Relaxed structures: Ga3AlP3As

Biaxial strain was applied to Ga3AlP3As in the (0001) plane. Positive strain is tensile. Indices refer to the conventional cell of the ordered crystal (R3m). The atoms and the rest of the lattice relaxed, so that the only stress is the imposed one.

Ga3AlP3As (R3m), relaxed in PBEsol (VASP):
{"group": "R3m", "cell": {"a": 3.887, "c": 38.118}, "sites": [["Al", "3a", 0, 0, 0.0019], ["As", "3a", 0, 0, 0.3121], ["Ga", "3a", 0, 0, 0.2479], ["Ga", "3a", 0, 0, 0.4994], ["Ga", "3a", 0, 0, 0.7508], ["P", "3a", 0, 0, 0.0639], ["P", "3a", 0, 0, 0.5612], ["P", "3a", 0, 0, 0.8126]]}

Ga3AlP3As (R3m), +1% biaxial strain in the (0001) plane, relaxed in PBEsol (VASP):
{"group": "R3m", "cell": {"a": 3.926, "c": 37.939}, "sites": [["Al", "3a", 0, 0, 0.0017], ["As", "3a", 0, 0, 0.3124], ["Ga", "3a", 0, 0, 0.2478], ["Ga", "3a", 0, 0, 0.4992], ["Ga", "3a", 0, 0, 0.7507], ["P", "3a", 0, 0, 0.0641], ["P", "3a", 0, 0, 0.5614], ["P", "3a", 0, 0, 0.8128]]}

Ga3AlP3As (R3m), +2% biaxial strain in the (0001) plane, relaxed in PBEsol (VASP):
{"group": "R3m", "cell": {"a": 3.965, "c": 37.77}, "sites": [["Al", "3a", 0, 0, 0.0015], ["As", "3a", 0, 0, 0.3126], ["Ga", "3a", 0, 0, 0.2477], ["Ga", "3a", 0, 0, 0.4991], ["Ga", "3a", 0, 0, 0.7505], ["P", "3a", 0, 0, 0.0642], ["P", "3a", 0, 0, 0.5616], ["P", "3a", 0, 0, 0.8129]]}

Ga3AlP3As (R3m), +3% biaxial strain in the (0001) plane, relaxed in PBEsol (VASP):
{"group": "R3m", "cell": {"a": 4.004, "c": 37.605}, "sites": [["Al", "3a", 0, 0, 0.9987], ["As", "3a", 0, 0, 0.6871], ["Ga", "3a", 0, 0, 0.2497], ["Ga", "3a", 0, 0, 0.5011], ["Ga", "3a", 0, 0, 0.7524], ["P", "3a", 0, 0, 0.187], ["P", "3a", 0, 0, 0.4383], ["P", "3a", 0, 0, 0.9357]]}

Ga3AlP3As (R3m), +3% biaxial strain in the (0001) plane, other dimensions held, relaxed in PBEsol (VASP):
{"group": "R3m", "cell": {"a": 4.004, "c": 38.118}, "sites": [["Al", "3a", 0, 0, 0.9985], ["As", "3a", 0, 0, 0.6873], ["Ga", "3a", 0, 0, 0.2495], ["Ga", "3a", 0, 0, 0.5009], ["Ga", "3a", 0, 0, 0.7522], ["P", "3a", 0, 0, 0.1871], ["P", "3a", 0, 0, 0.4385], ["P", "3a", 0, 0, 0.9359]]}
